Relaxed structures: Rh2O3

Films of Rh2O3 with (0001) faces were cut to different thicknesses. Each has the bulk's composition, and bare surfaces. The in-plane lattice was held at the bulk's, and all atoms relaxed.

Rh2O3 (R-3c), relaxed in PBEsol (GPAW):
{"group": "R-3c", "cell": {"a": 5.139, "c": 13.9}, "sites": [["O", "18e", 0, 0.2999, 0.25], ["Rh", "12c", 0, 0, 0.1505]]}

The (0001) surface of Rh2O3 (R-3c), 4.6 Å film, relaxed in PBEsol (GPAW):
10
Lattice="5.1388 0 0 -2.5694 4.4503 0 0 0 17.1693" pbc="T T F"
Rh 2.569 1.483 6.928
O 0.74 1.483 7.435
O -1.655 3.067 7.435
O 0.915 4.35 7.435
Rh 0 0 8.585
Rh 0 2.967 8.585
O -0.74 1.483 9.734
O 1.655 3.067 9.734
O -0.915 4.35 9.734
Rh 2.569 1.483 10.241

The (0001) surface of Rh2O3 (R-3c), 6.9 Å film, relaxed in PBEsol (GPAW):
15
Lattice="5.1388 0 0 -2.5694 4.4503 0 0 0 19.4764" pbc="T T F"
Rh 2.569 1.483 6.907
O 0.728 1.398 7.423
O -1.723 3.121 7.423
O 0.995 4.382 7.423
Rh 0 2.967 8.395
Rh 0 0 8.683
O -0.794 1.592 9.738
O 1.588 2.967 9.738
O -0.794 4.342 9.738
Rh 2.569 1.483 10.793
Rh 0 2.967 11.081
O 3.298 0.086 12.053
O 0.995 1.551 12.053
O 3.416 2.813 12.053
Rh 0 0 12.569

The (0001) surface of Rh2O3 (R-3c), 9.2 Å film, relaxed in PBEsol (GPAW):
20
Lattice="5.1388 0 0 -2.5694 4.4503 0 0 0 21.7836" pbc="T T F"
Rh 2.569 1.483 6.911
O 0.731 1.394 7.42
O -1.727 3.12 7.42
O 0.996 4.386 7.42
Rh 0 2.967 8.4
Rh 0 0 8.681
O -0.774 1.61 9.737
O 1.562 2.975 9.737
O -0.788 4.315 9.737
Rh 2.569 1.483 10.65
Rh 0 2.967 11.133
O 3.357 0.135 12.046
O 1.008 1.475 12.046
O 3.343 2.84 12.046
Rh 0 0 13.103
Rh 2.569 1.483 13.384
O 1.573 0.064 14.364
O 4.297 1.331 14.364
O 1.838 3.056 14.364
Rh 0 2.967 14.873
